Relaxed structures: C3Si

One point defect at a time was put into strained C3Si: C-on-Si antisite; C vacancy (next to 2 C and 2 Si); Si-on-C antisite (next to 2 C and 2 Si). The perfect cell has 32 atoms. Its lattice was held, and the atoms relaxed.

C3Si (P-4m2), under +1% of biaxial strain in the (001) plane, relaxed in PBEsol (VASP):
{"group": "P-4m2", "cell": {"a": 2.81, "c": 4.083}, "sites": [["C", "1c", 0.5, 0.5, 0.5], ["C", "2g", 0, 0.5, 0.2884], ["Si", "1a", 0, 0, 0]]}

A neutral C-on-Si antisite in C3Si (P-4m2), under +1% of biaxial strain in the (001) plane, 32-atom cell, relaxed in PBEsol (VASP):
{"group": "I-42m", "cell": {"a": 7.949, "c": 8.166}, "sites": [["C", "2a", 0, 0, 0], ["C", "8i", 0.1126, 0.1126, 0.8756], ["C", "8i", 0.1267, 0.1267, 0.3529], ["C", "16j", 0.0053, 0.2472, 0.2447], ["C", "16j", 0.1229, 0.3707, 0.6464], ["Si", "2b", 0, 0, 0.5], ["Si", "4c", 0, 0.5, 0], ["Si", "8i", 0.249, 0.249, 0.0017]]}

A neutral C vacancy (next to 2 C and 2 Si) in C3Si (P-4m2), under +1% of biaxial strain in the (001) plane, 32-atom cell, spin-polarized, relaxed in PBEsol (VASP):
{"group": "Fmm2", "cell": {"a": 11.241, "b": 11.241, "c": 8.166}, "sites": [["C", "4a", 0, 0, 0.767], ["C", "8b", 0.25, 0.25, 0.2689], ["C", "8c", 0, 0.12, 0.8729], ["C", "8c", 0, 0.1529, 0.3911], ["C", "8c", 0, 0.2431, 0.7722], ["C", "8d", 0.2405, 0, 0.2666], ["C", "16e", 0.1231, 0.1266, 0.4774], ["C", "16e", 0.1246, 0.1237, 0.9789], ["C", "16e", 0.2484, 0.125, 0.3739], ["Si", "8d", 0.1059, 0, 0.1278], ["Si", "8d", 0.1279, 0, 0.6212], ["Si", "16e", 0.1246, 0.2487, 0.1254]]}

A neutral Si-on-C antisite (next to 2 C and 2 Si) in C3Si (P-4m2), under +1% of biaxial strain in the (001) plane, 32-atom cell, relaxed in PBEsol (VASP):
{"group": "Fmm2", "cell": {"a": 11.241, "b": 11.241, "c": 8.166}, "sites": [["C", "4a", 0, 0, 0.7691], ["C", "8b", 0.25, 0.25, 0.2693], ["C", "8c", 0, 0.1213, 0.8718], ["C", "8c", 0, 0.1458, 0.3871], ["C", "8c", 0, 0.2424, 0.7719], ["C", "8d", 0.2462, 0, 0.7684], ["C", "16e", 0.1269, 0.1267, 0.9758], ["C", "16e", 0.128, 0.1285, 0.4849], ["C", "16e", 0.2492, 0.1272, 0.8728], ["Si", "4a", 0, 0, 0.2835], ["Si", "8d", 0.1237, 0, 0.6247], ["Si", "8d", 0.1373, 0, 0.1088], ["Si", "16e", 0.1258, 0.2479, 0.1274]]}
